Relaxed structures: GaSb

Biaxial strain was applied to GaSb in the (001) plane. Positive strain is tensile. The atoms and the rest of the lattice relaxed, so that the only stress is the imposed one.

GaSb (F-43m), relaxed in r2SCAN+D4 (VASP):
{"group": "F-43m", "cell": {"a": 6.108}, "sites": [["Ga", "4a", 0, 0, 0], ["Sb", "4c", 0.25, 0.25, 0.25]]}

GaSb (F-43m), relaxed in mBEEF (VASP):
{"group": "F-43m", "cell": {"a": 6.16}, "sites": [["Ga", "4a", 0, 0, 0], ["Sb", "4c", 0.25, 0.25, 0.25]]}

GaSb (F-43m), relaxed in M06-SX (VASP):
{"group": "F-43m", "cell": {"a": 6.112}, "sites": [["Ga", "4a", 0, 0, 0], ["Sb", "4c", 0.25, 0.25, 0.25]]}

GaSb (F-43m), -2% biaxial strain in the (001) plane, relaxed in r2SCAN (our DFT code):
{"group": "I-4m2", "cell": {"a": 4.249, "c": 6.235}, "sites": [["Ga", "2a", 0, 0, 0], ["Sb", "2d", 0, 0.5, 0.75]]}

GaSb (F-43m), -2% biaxial strain in the (001) plane, relaxed in optB86b-vdW (VASP):
{"group": "I-4m2", "cell": {"a": 4.272, "c": 6.277}, "sites": [["Ga", "2a", 0, 0, 0], ["Sb", "2d", 0, 0.5, 0.75]]}

GaSb (F-43m), -2% biaxial strain in the (001) plane, relaxed in r2SCAN+D4 (VASP):
{"group": "I-4m2", "cell": {"a": 4.233, "c": 6.215}, "sites": [["Ga", "2a", 0, 0, 0], ["Sb", "2d", 0, 0.5, 0.75]]}

GaSb (F-43m), -2% biaxial strain in the (001) plane, relaxed in mBEEF (VASP):
{"group": "I-4m2", "cell": {"a": 4.269, "c": 6.26}, "sites": [["Ga", "2a", 0, 0, 0], ["Sb", "2d", 0, 0.5, 0.75]]}

GaSb (F-43m), -2% biaxial strain in the (001) plane, relaxed in HSE06 (VASP):
{"group": "I-4m2", "cell": {"a": 4.251, "c": 6.237}, "sites": [["Ga", "2a", 0, 0, 0], ["Sb", "2d", 0, 0.5, 0.75]]}

GaSb (F-43m), -2% biaxial strain in the (001) plane, relaxed in M06-SX (VASP):
{"group": "I-4m2", "cell": {"a": 4.236, "c": 6.225}, "sites": [["Ga", "2a", 0, 0, 0], ["Sb", "2d", 0, 0.5, 0.75]]}

GaSb (F-43m), -1% biaxial strain in the (001) plane, relaxed in r2SCAN (our DFT code):
{"group": "I-4m2", "cell": {"a": 4.292, "c": 6.184}, "sites": [["Ga", "2a", 0, 0, 0], ["Sb", "2d", 0, 0.5, 0.75]]}

GaSb (F-43m), -1% biaxial strain in the (001) plane, relaxed in optB86b-vdW (VASP):
{"group": "I-4m2", "cell": {"a": 4.316, "c": 6.222}, "sites": [["Ga", "2a", 0, 0, 0], ["Sb", "2d", 0, 0.5, 0.75]]}

GaSb (F-43m), -1% biaxial strain in the (001) plane, relaxed in r2SCAN+D4 (VASP):
{"group": "I-4m2", "cell": {"a": 4.276, "c": 6.162}, "sites": [["Ga", "2a", 0, 0, 0], ["Sb", "2d", 0, 0.5, 0.75]]}

GaSb (F-43m), -1% biaxial strain in the (001) plane, relaxed in mBEEF (VASP):
{"group": "I-4m2", "cell": {"a": 4.312, "c": 6.221}, "sites": [["Ga", "2a", 0, 0, 0], ["Sb", "2d", 0, 0.5, 0.75]]}

GaSb (F-43m), -1% biaxial strain in the (001) plane, relaxed in HSE06 (VASP):
{"group": "I-4m2", "cell": {"a": 4.295, "c": 6.188}, "sites": [["Ga", "2a", 0, 0, 0], ["Sb", "2d", 0, 0.5, 0.75]]}

GaSb (F-43m), -1% biaxial strain in the (001) plane, relaxed in M06-SX (VASP):
{"group": "I-4m2", "cell": {"a": 4.279, "c": 6.169}, "sites": [["Ga", "2a", 0, 0, 0], ["Sb", "2d", 0, 0.5, 0.75]]}

GaSb (F-43m), +1% biaxial strain in the (001) plane, relaxed in r2SCAN (our DFT code):
{"group": "I-4m2", "cell": {"a": 4.379, "c": 6.079}, "sites": [["Ga", "2a", 0, 0, 0], ["Sb", "2d", 0, 0.5, 0.75]]}

GaSb (F-43m), +1% biaxial strain in the (001) plane, relaxed in optB86b-vdW (VASP):
{"group": "I-4m2", "cell": {"a": 4.403, "c": 6.106}, "sites": [["Ga", "2a", 0, 0, 0], ["Sb", "2d", 0, 0.5, 0.75]]}

GaSb (F-43m), +1% biaxial strain in the (001) plane, relaxed in r2SCAN+D4 (VASP):
{"group": "I-4m2", "cell": {"a": 4.362, "c": 6.052}, "sites": [["Ga", "2a", 0, 0, 0], ["Sb", "2c", 0, 0.5, 0.25]]}

GaSb (F-43m), +1% biaxial strain in the (001) plane, relaxed in mBEEF (VASP):
{"group": "I-4m2", "cell": {"a": 4.4, "c": 6.103}, "sites": [["Ga", "2a", 0, 0, 0], ["Sb", "2d", 0, 0.5, 0.75]]}

GaSb (F-43m), +1% biaxial strain in the (001) plane, relaxed in HSE06 (VASP):
{"group": "I-4m2", "cell": {"a": 4.382, "c": 6.084}, "sites": [["Ga", "2a", 0, 0, 0], ["Sb", "2d", 0, 0.5, 0.75]]}

GaSb (F-43m), +1% biaxial strain in the (001) plane, relaxed in M06-SX (VASP):
{"group": "I-4m2", "cell": {"a": 4.365, "c": 6.057}, "sites": [["Ga", "2a", 0, 0, 0], ["Sb", "2d", 0, 0.5, 0.75]]}

GaSb (F-43m), +2% biaxial strain in the (001) plane, relaxed in r2SCAN (our DFT code):
{"group": "I-4m2", "cell": {"a": 4.423, "c": 6.026}, "sites": [["Ga", "2a", 0, 0, 0], ["Sb", "2d", 0, 0.5, 0.75]]}

GaSb (F-43m), +2% biaxial strain in the (001) plane, relaxed in optB86b-vdW (VASP):
{"group": "I-4m2", "cell": {"a": 4.447, "c": 6.049}, "sites": [["Ga", "2a", 0, 0, 0], ["Sb", "2d", 0, 0.5, 0.75]]}

GaSb (F-43m), +2% biaxial strain in the (001) plane, relaxed in r2SCAN+D4 (VASP):
{"group": "I-4m2", "cell": {"a": 4.406, "c": 5.997}, "sites": [["Ga", "2a", 0, 0, 0], ["Sb", "2c", 0, 0.5, 0.25]]}

GaSb (F-43m), +2% biaxial strain in the (001) plane, relaxed in mBEEF (VASP):
{"group": "I-4m2", "cell": {"a": 4.443, "c": 6.006}, "sites": [["Ga", "2a", 0, 0, 0], ["Sb", "2d", 0, 0.5, 0.75]]}

GaSb (F-43m), +2% biaxial strain in the (001) plane, relaxed in HSE06 (VASP):
{"group": "I-4m2", "cell": {"a": 4.425, "c": 6.032}, "sites": [["Ga", "2a", 0, 0, 0], ["Sb", "2d", 0, 0.5, 0.75]]}

GaSb (F-43m), +2% biaxial strain in the (001) plane, relaxed in M06-SX (VASP):
{"group": "I-4m2", "cell": {"a": 4.409, "c": 5.999}, "sites": [["Ga", "2a", 0, 0, 0], ["Sb", "2d", 0, 0.5, 0.75]]}

GaSb (F-43m), +2% biaxial strain in the (001) plane, other dimensions held, relaxed in r2SCAN (our DFT code):
{"group": "I-4m2", "cell": {"a": 4.423, "c": 6.132}, "sites": [["Ga", "2a", 0, 0, 0], ["Sb", "2d", 0, 0.5, 0.75]]}

GaSb (F-43m), +2% biaxial strain in the (001) plane, other dimensions held, relaxed in optB86b-vdW (VASP):
{"group": "I-4m2", "cell": {"a": 4.447, "c": 6.165}, "sites": [["Ga", "2a", 0, 0, 0], ["Sb", "2d", 0, 0.5, 0.75]]}

GaSb (F-43m), +2% biaxial strain in the (001) plane, other dimensions held, relaxed in r2SCAN+D4 (VASP):
{"group": "I-4m2", "cell": {"a": 4.406, "c": 6.108}, "sites": [["Ga", "2a", 0, 0, 0], ["Sb", "2c", 0, 0.5, 0.25]]}

GaSb (F-43m), +2% biaxial strain in the (001) plane, other dimensions held, relaxed in mBEEF (VASP):
{"group": "I-4m2", "cell": {"a": 4.443, "c": 6.16}, "sites": [["Ga", "2a", 0, 0, 0], ["Sb", "2d", 0, 0.5, 0.75]]}

GaSb (F-43m), +2% biaxial strain in the (001) plane, other dimensions held, relaxed in HSE06 (VASP):
{"group": "I-4m2", "cell": {"a": 4.425, "c": 6.135}, "sites": [["Ga", "2a", 0, 0, 0], ["Sb", "2d", 0, 0.5, 0.75]]}

GaSb (F-43m), +2% biaxial strain in the (001) plane, other dimensions held, relaxed in M06-SX (VASP):
{"group": "I-4m2", "cell": {"a": 4.409, "c": 6.113}, "sites": [["Ga", "2a", 0, 0, 0], ["Sb", "2d", 0, 0.5, 0.75]]}
